Relaxed structures: KLi2VO4

In KLi2VO4, every K atom was replaced by Na, Rb or Cs. Each began in the structure of KLi2VO4, and the atoms and the lattice relaxed within its symmetry.

KLi2VO4 (I-42m), relaxed in r2SCAN (our DFT code):
{"group": "I-42m", "cell": {"a": 5.305, "c": 7.069}, "sites": [["K", "2a", 0, 0, 0], ["Li", "4d", 0, 0.5, 0.25], ["O", "8i", 0.1843, 0.1843, 0.3561], ["V", "2b", 0, 0, 0.5]]}

KLi2VO4 (I-42m), relaxed in MS2 (VASP):
{"group": "I-42m", "cell": {"a": 5.305, "c": 7.072}, "sites": [["K", "2a", 0, 0, 0], ["Li", "4d", 0, 0.5, 0.25], ["O", "8i", 0.1853, 0.1853, 0.3547], ["V", "2b", 0, 0, 0.5]]}

NaLi2VO4 (I-42m), relaxed in PBEsol (our DFT code):
{"group": "I-42m", "cell": {"a": 4.97, "c": 7.33}, "sites": [["Li", "4d", 0, 0.5, 0.25], ["Na", "2a", 0, 0, 0], ["O", "8i", 0.2006, 0.2006, 0.3668], ["V", "2b", 0, 0, 0.5]]}

NaLi2VO4 (I-42m), relaxed in MS2 (VASP):
{"group": "I-42m", "cell": {"a": 4.941, "c": 7.391}, "sites": [["Li", "4d", 0, 0.5, 0.25], ["Na", "2a", 0, 0, 0], ["O", "8i", 0.2027, 0.2027, 0.3666], ["V", "2b", 0, 0, 0.5]]}

RbLi2VO4 (I-42m), relaxed in PBEsol (our DFT code):
{"group": "I-42m", "cell": {"a": 5.394, "c": 7.252}, "sites": [["Li", "4d", 0, 0.5, 0.25], ["O", "8i", 0.1799, 0.1799, 0.3574], ["Rb", "2a", 0, 0, 0], ["V", "2b", 0, 0, 0.5]]}

RbLi2VO4 (I-42m), relaxed in MS2 (VASP):
{"group": "I-42m", "cell": {"a": 5.407, "c": 7.309}, "sites": [["Li", "4d", 0, 0.5, 0.25], ["O", "8i", 0.1802, 0.1802, 0.3568], ["Rb", "2a", 0, 0, 0], ["V", "2b", 0, 0, 0.5]]}

CsLi2VO4 (I-42m), unstable to distortion according to a learned potential, relaxed in PBEsol (our DFT code):
{"group": "I-42m", "cell": {"a": 5.528, "c": 7.529}, "sites": [["Cs", "2a", 0, 0, 0], ["Li", "4d", 0, 0.5, 0.25], ["O", "8i", 0.1741, 0.1741, 0.3603], ["V", "2b", 0, 0, 0.5]]}

CsLi2VO4 (I-42m), unstable to distortion according to a learned potential, relaxed in MS2 (VASP):
{"group": "I-42m", "cell": {"a": 5.541, "c": 7.613}, "sites": [["Cs", "2a", 0, 0, 0], ["Li", "4d", 0, 0.5, 0.25], ["O", "8i", 0.1745, 0.1745, 0.3601], ["V", "2b", 0, 0, 0.5]]}

RbLi2VO4 (I-42m), held on the lattice of KLi2VO4, relaxed in r2SCAN (our DFT code):
{"group": "I-42m", "cell": {"a": 5.305, "c": 7.07}, "sites": [["Li", "4d", 0, 0.5, 0.25], ["O", "8i", 0.1814, 0.1814, 0.3535], ["Rb", "2a", 0, 0, 0], ["V", "2b", 0, 0, 0.5]]}

RbLi2VO4 (I-42m), held on the lattice of KLi2VO4, relaxed in PBEsol (our DFT code):
{"group": "I-42m", "cell": {"a": 5.289, "c": 7.054}, "sites": [["Li", "4d", 0, 0.5, 0.25], ["O", "8i", 0.1822, 0.1822, 0.3533], ["Rb", "2a", 0, 0, 0], ["V", "2b", 0, 0, 0.5]]}

RbLi2VO4 (I-42m), held on the lattice of KLi2VO4, relaxed in MS2 (VASP):
{"group": "I-42m", "cell": {"a": 5.305, "c": 7.072}, "sites": [["Li", "4d", 0, 0.5, 0.25], ["O", "8i", 0.1826, 0.1826, 0.3523], ["Rb", "2a", 0, 0, 0], ["V", "2b", 0, 0, 0.5]]}
